Monoclinic BaHBr2 from first principles

The starting structure is a calculated one from the Alexandria database (agm002074413).

VASP relaxed the cell in r2SCAN, with PBE PAW potentials (H, Br, Ba_sv_GW), a 520 eV cutoff, Gaussian smearing of 0.02 eV. That geometry also served for the hybrid HSE06 (Quantum ESPRESSO). A copy was also relaxed with PBEsol (GPAW).

Computing times, on virtual CPUs of a shared Intel Xeon server
Method | k-points | One run
r2SCAN (VASP) | 5×5×3 | not given
r2SCAN (GPAW) | 5×5×3 | 2.8 min on 2 CPUs
PBEsol (GPAW) | 5×5×3 | 71 s on 2 CPUs
rSCAN (GPAW) | 5×5×3 | 2.5 min on 2 CPUs
DD-PBE0 (VASP) | 3×3×2 | not given
HSE06 (Quantum ESPRESSO) | 3×3×2 | not given
RPA@r2SCAN (VASP) | n/a | not given
One run is the wall time to compute the 8-atom cell from scratch, at fixed geometry with those k-points, plus any analysis of its bands, orbitals and charges, which differs between methods. One run of DD-PBE0 (VASP) leaves out the run for its permittivity. The RPA's time for a cell covers about twenty starts of its program, on the primitive cell and several k-meshes, which count as one run.

The formation energy's elemental references include the Br2 molecule.

Band gap (eV): r2SCAN gives 5.31, HSE06 gives 5.82, PBEsol gives 4.71
Formation energy (eV/atom): r2SCAN gives −1.976, PBEsol gives −1.775
Volume per atom (Å³): r2SCAN gives 30.49, PBEsol gives 29.17
Bulk modulus (GPa): r2SCAN gives 19, PBEsol gives 19

In r2SCAN the gap is indirect; the valence edge is mainly Br p; the conduction edge is mainly Ba d and Br s.

At 0 K, PBEsol finds no imaginary vibration at the zone centre. The RPA's numerical error is about 5 meV per atom in a crystal with a clear gap and 15 in one without, or at times three times that, so it doesn't resolve smaller differences. In RPA@r2SCAN (VASP), at the r2SCAN geometry, this crystal's formation energy from the elements is −1.964 eV/atom.

The crystal is monoclinic (Pm). Its primitive cell in JSON:
{"lattice_angstrom": [[6.0674, 0.0, -0.0197], [0.0, 5.0322, 0.0], [-2.548, 0.0, 7.9973]], "species": ["H", "H", "Br", "Br", "Br", "Br", "Ba", "Ba"], "fractional": [[0.9878, 0.0, 0.4575], [0.0393, 0.0, 0.5506], [0.5679, 0.0, 0.6578], [0.5698, 0.0, 0.1691], [0.1108, 0.5, 0.796], [0.1056, 0.5, 0.2733], [0.9989, 0.0, 0.9995], [0.6815, 0.5, 0.4509]]}